Relaxed structures: Ba2InTe4

In Ba2InTe4, a fraction x of the Te atoms was replaced by Se. Every composition used one cell of 14 atoms with 8 of these sites, and the atoms and the lattice relaxed.

Ba4In2Te5Se3 (P1), unstable to distortion according to a learned potential, relaxed in PBEsol (GPAW):
14
Lattice="8.0502 0.0059 -0.027 0.0048 6.4914 0.0106 -2.9305 0.0126 9.202" pbc="T T T"
Ba 5.843 1.658 0.598
Se 7.198 4.9 0.865
In 1.39 1.637 1.685
Se 3.324 3.302 2.322
Te 3.44 6.305 2.364
Te -0.512 1.642 3.656
Ba 0.693 4.888 3.994
Ba 4.33 1.661 5.123
Te 5.613 4.902 5.55
Se 1.798 0.072 6.882
Te 1.698 3.11 6.854
In 3.762 4.925 7.573
Te -2.002 1.659 8.201
Ba -0.705 4.906 8.632

Ba4In2Te3Se5 (P1), unstable to distortion according to a learned potential, relaxed in PBEsol (GPAW):
14
Lattice="7.935 0.0075 -0.0438 0.006 6.4233 0 -2.908 -0.0027 9.0815" pbc="T T T"
Ba 5.795 1.644 0.585
Se 7.066 4.853 0.834
In 1.341 1.625 1.658
Se 3.281 3.267 2.317
Te 3.397 6.259 2.364
Se -0.491 1.632 3.444
Ba 0.593 4.841 3.863
Ba 4.473 1.645 5.112
Te 5.567 4.852 5.475
Se 1.717 0.052 6.733
Te 1.633 3.022 6.683
In 3.643 4.84 7.429
Se -2.05 1.628 8.238
Ba -0.735 4.836 8.528

Ba4In2TeSe7 (P1), unstable to distortion according to a learned potential, relaxed in PBEsol (GPAW):
14
Lattice="7.7706 0.0422 -0.0423 0.034 6.2908 0.0153 -2.8475 0.0064 8.9968" pbc="T T T"
Ba 5.618 1.653 0.473
Se 6.96 4.777 0.801
In 1.256 1.554 1.654
Se 3.227 3.176 2.338
Te 3.359 6.098 2.398
Se -0.569 1.583 3.416
Ba 0.488 4.709 3.971
Ba 4.42 1.666 5.139
Se 5.459 4.792 5.547
Se 1.696 0.187 6.622
Se 1.752 3.078 6.632
In 3.589 4.804 7.302
Se -1.929 1.588 8.141
Ba -0.628 4.711 8.354

Ba2InSe4 (P21/m), unstable to distortion according to a learned potential, relaxed in PBEsol (GPAW):
{"group": "P2_1/m", "cell": {"a": 7.715, "b": 6.21, "c": 9.382, "beta": 107.95}, "sites": [["Ba", "2e", 0.23, 0.75, 0.4375], ["Ba", "2e", 0.2602, 0.75, 0.935], ["In", "2e", 0.235, 0.25, 0.1846], ["Se", "2e", 0.0717, 0.25, 0.3826], ["Se", "2e", 0.0771, 0.25, 0.904], ["Se", "4f", 0.4912, 0.0206, 0.7396]]}
